Triclinic Mg2SiGeP3Bi from first principles

This crystal was built from Mg2Si2P3As (C2) by replacing As by Bi, then replacing 50% of the Si by Ge in an ordered pattern.

We optimised the atoms and lattice with plane-wave r2SCAN in our DFT code. We then ran the hybrid HSE06 (our DFT code) on the result. For comparison we relaxed it with PBEsol (our DFT code).

Computing times, on virtual CPUs of a shared AMD EPYC server
Method | k-points | One run
r2SCAN (our DFT code) | 5×5×5 | 1.8 min on 1 CPU
PBEsol (our DFT code) | 5×5×5 | 68 s on 1 CPU
r2SCAN+SOC (our DFT code) | 5×5×5 | 98 s on 2 CPUs
HSE06 (our DFT code) | 3×3×3 | 56 s on 1 CPU
DD-RSH-CAM (VASP) | 3×3×3 | not given
One run is the wall time to compute the 8-atom cell from scratch, at fixed geometry with those k-points, plus any analysis of its bands, orbitals and charges, which differs between methods. One run of DD-RSH-CAM (VASP) leaves out the run for its permittivity.

Spin-orbit coupling is left out of the properties listed below, though the crystal holds Bi. The formation energy's elemental references include orthorhombic P.

The crystal is triclinic (P1). Its primitive cell in POSCAR format:
Mg2SiGeP3Bi
1.0
6.0985 -2.9349 0.0583
6.0962 2.9305 0.0393
-2.8486 -0.0163 5.3189
Mg Ge Si P Bi
2 1 1 3 1
Direct
0.167 0.1257 0.8634
0.8751 0.8391 0.1421
0.6029 0.6552 0.3942
0.3375 0.3992 0.6016
0.263 0.7313 0.5042
0.9886 0.5218 0.7127
0.4738 0.0275 0.2939
0.7278 0.2644 0.9878

Band gap (eV): r2SCAN gives 1.21, HSE06 gives 1.48, PBEsol gives 0.78
Formation energy (eV/atom): r2SCAN gives −0.288, PBEsol gives −0.202
Volume per atom (Å³): r2SCAN gives 23.88, PBEsol gives 23.63
Bulk modulus (GPa): PBEsol gives 57
Harmonic-mean electron mass (m_e): r2SCAN gives 0.302, PBEsol gives 0.275
Harmonic-mean hole mass (m_e): r2SCAN gives 0.28, PBEsol gives 0.26

In r2SCAN the gap is direct; the valence edge is mainly P p and Bi p. Local-orbital PBEsol in the program CP2K has no result, as its relaxation didn't settle in 14 steps.

At 0 K, r2SCAN finds no imaginary vibration at the zone centre.